Computed properties of KAgIrCl6 (P312)

This crystal was derived from KAgOsCl6 (P312) by replacing Os by Ir.

The geometry is from PBEsol (VASP, 450 eV cutoff) under symmetry constraints. Values from the machine-learned potential PET-OMat-S and r2SCAN (VASP) follow a separate relaxation.

Computing times, on virtual CPUs of a shared Intel Xeon server
Method | k-points | One run
PBEsol (VASP) | 5×5×5 | 3.6 min on 1 CPU
r2SCAN (VASP) | 5×5×5 | 2.5 min on 6 CPUs
MS1 (VASP) | 5×5×5 | 2.3 min on 4 CPUs
PET-OMat-S | n/a | under 1 s on 1 CPU
One run is the wall time to compute the 9-atom cell from scratch, at fixed geometry with those k-points, plus any analysis of its bands, orbitals and charges, which differs between methods.

PBEsol often misses the gap of magnetic compounds like this one. The spins were started parallel, and another order may lie lower.

The crystal is trigonal (P312). Its primitive cell in JSON:
{"lattice_angstrom": [[6.5725, 0.0, 0.0], [-3.2863, 5.692, 0.0], [0.0, 0.0, 6.5908]], "species": ["Cl", "Cl", "Cl", "Cl", "Cl", "Cl", "K", "Ag", "Ir"], "fractional": [[0.384, 0.0373, 0.701], [0.9627, 0.3466, 0.701], [0.6534, 0.616, 0.701], [0.9627, 0.616, 0.299], [0.6534, 0.0373, 0.299], [0.384, 0.3466, 0.299], [0.0, 0.0, 0.0], [0.3333, 0.6667, 0.5], [0.6667, 0.3333, 0.5]]}

Property | PBEsol | PET-OMat-S | r2SCAN
Formation energy (eV/atom) | −0.835 | −0.993 | n/a
Spin moment per atom (μB) | 0.10 | n/a | 0.11
Volume per atom (Å³) | 27.40 | 29.32 | 27.91
Bulk modulus (GPa) | 17 | 14 | n/a

It has no band gap in PBEsol, and the states at the Fermi level are mainly Ir d and Cl p. The hybrid HSE06 in the program VASP has no result, as it failed a test of convergence.

At 0 K, PBEsol finds no imaginary vibration at the zone centre, though r2SCAN finds it unstable, with imaginary vibration at the zone centre (down to 39i cm⁻¹).